Relaxed structures: WMo3S2Te6

In WMo3S2Te6, one Te atom in 12 (next to 3 Mo) was replaced by Se, Br or Bi. All runs used one cell of 24 atoms, in which the atoms and the lattice relaxed.

Se substituting for Te (next to 3 Mo) in WMo3S2Te6 (Imm2), 1 in 12, relaxed in r2SCAN+rVV10:
24
Lattice="3.4251 0.0022 -5.9149 3.425 -0.002 5.9149 -1.7128 -13.9779 -2.9521" pbc="T T T"
Te 1.712 -12.098 -6.918
W 1.712 -13.947 -4.947
Te 1.712 -8.908 -4.906
S 1.712 -5.616 -4.918
Te 3.425 -1.825 -3.964
Te -0.007 -12.12 -3.939
Te 3.432 -12.12 -3.939
Mo 3.451 -7.032 -3.944
Mo 0.005 -13.951 -1.958
Mo 3.42 -13.951 -1.959
S -0.001 -8.461 -1.968
S 3.426 -8.461 -1.968
Te 0.006 -5.157 -1.953
Te 3.419 -5.157 -1.954
Te 1.712 -12.087 -0.996
Mo 5.137 -7.037 -0.972
Te 1.714 -1.802 -0.987
Te 5.136 -1.803 -0.987
Mo 1.712 -7.042 -0.944
W 1.712 -13.957 0.961
Se 1.713 -8.71 1.01
S 1.712 -5.574 0.987
Te 3.425 -1.836 1.949
Mo 3.399 -7.034 1.971

Se substituting for Te (next to 3 Mo) in WMo3S2Te6 (Imm2), 1 in 12, relaxed in rVV10:
24
Lattice="3.4792 0.0021 -6.0048 3.4792 -0.0023 6.0048 -1.7392 -14.0032 -2.9968" pbc="T T T"
Te 1.74 -12.089 -7.027
W 1.74 -13.972 -5.027
Te 1.74 -8.951 -4.979
S 1.74 -5.612 -4.992
Te -0.008 -12.116 -3.998
Te 3.488 -12.116 -3.998
Mo 3.507 -7.044 -4.003
Te 3.479 -1.86 -4.027
Mo 0.007 -13.976 -1.984
Mo 3.473 -13.977 -1.984
S -0.001 -8.49 -1.997
S 3.481 -8.49 -1.997
Te 0.007 -5.138 -1.981
Te 3.473 -5.138 -1.981
Te 1.74 -12.074 -1.013
Mo 1.74 -7.058 -0.957
Mo 5.219 -7.051 -0.986
Te 1.741 -1.831 -1.001
Te 5.218 -1.833 -1.001
W 1.74 -13.984 0.969
Se 1.74 -8.755 1.028
S 1.74 -5.57 1.002
Mo 3.452 -7.046 2.002
Te 3.479 -1.874 1.975

Br substituting for Te (next to 3 Mo) in WMo3S2Te6 (Imm2), 1 in 12, relaxed in r2SCAN+rVV10:
24
Lattice="3.4537 0.0093 -5.9425 3.4535 -0.0106 5.9423 -1.7247 -13.965 -2.9479" pbc="T T T"
Te 1.729 -12.093 -6.936
W 1.728 -13.937 -4.959
Te 1.728 -8.889 -4.921
S 1.728 -5.592 -4.912
Te 3.453 -1.818 -3.991
Te -0.003 -12.121 -3.944
Te 3.462 -12.123 -3.944
Mo 3.422 -7.013 -3.937
Mo 0.006 -13.944 -1.954
Mo 3.451 -13.946 -1.954
S 0 -8.402 -1.961
S 3.456 -8.404 -1.962
Te 0.011 -5.142 -1.954
Te 3.445 -5.143 -1.955
Te 1.729 -12.094 -0.987
Mo 1.729 -7.017 -0.981
Te 1.728 -1.797 -1
Te 5.179 -1.799 -1.002
Mo 5.181 -7.007 -0.94
W 1.729 -13.956 0.978
Br 1.728 -8.789 1.026
S 1.728 -5.631 1.023
Te 3.453 -1.836 1.949
Mo 3.487 -7.023 2.005

Br substituting for Te (next to 3 Mo) in WMo3S2Te6 (Imm2), 1 in 12, relaxed in rVV10:
24
Lattice="3.5041 0.0074 -6.0353 3.5041 -0.0084 6.0353 -1.7507 -13.9824 -2.9988" pbc="T T T"
Te 1.753 -12.072 -7.049
W 1.754 -13.953 -5.045
Te 1.752 -8.921 -5.003
S 1.753 -5.595 -4.986
Te 3.505 -1.858 -4.052
Te -0.004 -12.109 -4.005
Te 3.512 -12.11 -4.005
Mo 3.5 -7.021 -3.999
Mo 0.006 -13.96 -1.978
Mo 3.502 -13.962 -1.979
S -0.005 -8.431 -1.998
S 3.51 -8.432 -1.998
Te 0.014 -5.117 -1.99
Te 3.491 -5.118 -1.991
Te 1.755 -12.071 -1.006
Mo 1.752 -7.034 -0.996
Mo 5.257 -7.014 -0.971
Te 1.754 -1.824 -1.009
Te 5.255 -1.827 -1.011
W 1.754 -13.971 0.985
Br 1.751 -8.838 1.029
S 1.752 -5.618 1.02
Mo 3.508 -7.028 2.036
Te 3.504 -1.873 1.981

Bi substituting for Te (next to 3 Mo) in WMo3S2Te6 (Imm2), 1 in 12, relaxed in r2SCAN+rVV10:
24
Lattice="3.4477 -0.0084 -5.9559 3.4476 0.007 5.9558 -1.7209 -14.0336 -2.9981" pbc="T T T"
Te 1.727 -12.169 -6.999
W 1.727 -14.019 -5.021
Te 1.725 -8.913 -4.95
S 1.726 -5.631 -4.972
Te 0.003 -12.2 -4.002
Te 3.451 -12.2 -4.002
Te 3.447 -1.839 -3.998
Mo 3.442 -7.017 -3.949
Mo 0 -14.015 -2.007
Mo 3.453 -14.014 -2.006
S 0.005 -8.413 -1.977
S 3.446 -8.414 -1.978
Te -0.01 -5.133 -1.968
Te 3.462 -5.133 -1.967
Te 1.726 -12.167 -1.046
Mo 1.726 -7.02 -0.997
Mo 5.173 -7.047 -0.984
Te 1.723 -1.807 -1.001
Te 5.171 -1.805 -0.999
W 1.727 -14.008 0.937
Bi 1.725 -9.047 0.993
S 1.726 -5.645 0.999
Mo 3.456 -7.009 2.006
Te 3.447 -1.829 1.958

Bi substituting for Te (next to 3 Mo) in WMo3S2Te6 (Imm2), 1 in 12, relaxed in rVV10:
24
Lattice="3.5016 -0.0061 -6.0435 3.5013 0.0063 6.0433 -1.751 -14.0963 -3.0387" pbc="T T T"
Te 1.751 -12.203 -7.102
W 1.75 -14.093 -5.101
Te 1.751 -8.964 -5.018
S 1.751 -5.631 -5.042
Te 0 -12.246 -4.058
Te 3.501 -12.246 -4.058
Te 3.501 -1.888 -4.063
Mo 3.494 -7.031 -4.004
Mo -0.003 -14.089 -2.029
Mo 3.504 -14.087 -2.027
S 0.003 -8.449 -2.003
S 3.498 -8.449 -2.003
Te -0.012 -5.12 -1.992
Te 3.513 -5.119 -1.992
Te 1.75 -12.203 -1.062
Mo 5.252 -7.066 -0.994
Mo 1.751 -7.039 -1.006
Te 1.751 -1.846 -1.016
Te 5.253 -1.843 -1.015
W 1.751 -14.084 0.946
Bi 1.75 -9.108 1.014
S 1.75 -5.647 1.018
Mo 3.509 -7.024 2.039
Te 3.502 -1.878 1.981
